Relaxed structures: ZrOS

Films of ZrOS with (001) faces were cut to different thicknesses. Each has the bulk's composition, and bare surfaces. Indices refer to the conventional cell of the ordered crystal (P213). The in-plane lattice was held at the bulk's, and all atoms relaxed.

The (001) surface of ZrOS (P213), 5.7 Å film, relaxed in PBEsol (Quantum ESPRESSO):
12
Lattice="5.6754 0 0 0 5.6754 0 0 0 17.872" pbc="T T F"
O 1.907 4.741 6.784
S 5.192 0.578 6.965
Zr 3.718 4.421 7.27
O 5.219 3.26 8
S 2.358 2.259 8.254
Zr 0.955 4.604 8.534
Zr 4.72 1.767 9.338
S 3.318 5.096 9.618
O 0.457 0.422 9.872
Zr 1.957 1.584 10.602
S 0.483 3.416 10.907
O 3.768 1.904 11.088

The (001) surface of ZrOS (P213), 8.5 Å film, relaxed in PBEsol (Quantum ESPRESSO):
18
Lattice="5.6754 0 0 0 5.6754 0 0 0 20.712" pbc="T T F"
O 2.072 5.113 6.87
S 5.179 0.601 7.015
Zr 3.76 4.302 7.179
S 2.464 2.381 7.984
O 5.324 3.361 8.178
Zr 1.039 4.778 8.506
Zr 4.623 1.823 9.32
S 3.38 5.143 9.696
O 0.545 0.618 9.815
O 3.382 2.22 10.897
S 0.542 3.37 11.016
Zr 1.786 1.015 11.392
Zr 3.877 3.735 12.206
O 2.486 5.152 12.534
S 5.302 0.456 12.728
Zr 0.922 4.211 13.533
S 2.341 2.237 13.697
O 4.909 3.4 13.842

The (001) surface of ZrOS (P213), 11.4 Å film, relaxed in PBEsol (Quantum ESPRESSO):
24
Lattice="5.6754 0 0 0 5.6754 0 0 0 23.5519" pbc="T T F"
O 1.946 5.039 6.888
S 5.075 0.544 7.053
Zr 3.655 4.268 7.166
S 2.382 2.351 8.081
O 5.216 3.273 8.066
Zr 0.926 4.655 8.53
Zr 4.594 1.81 9.354
S 3.322 5.119 9.74
O 0.478 0.515 9.832
S 0.45 3.272 10.868
O 3.352 2.234 11.011
Zr 1.76 0.973 11.327
Zr 3.915 3.81 12.225
O 2.323 5.071 12.541
S 5.225 0.435 12.684
O 5.197 3.353 13.72
S 2.354 2.281 13.812
Zr 1.081 4.648 14.198
Zr 4.75 1.817 15.021
O 0.459 0.435 15.486
S 3.294 5.188 15.471
Zr 2.02 1.431 16.386
S 0.6 3.382 16.499
O 3.729 2.201 16.664
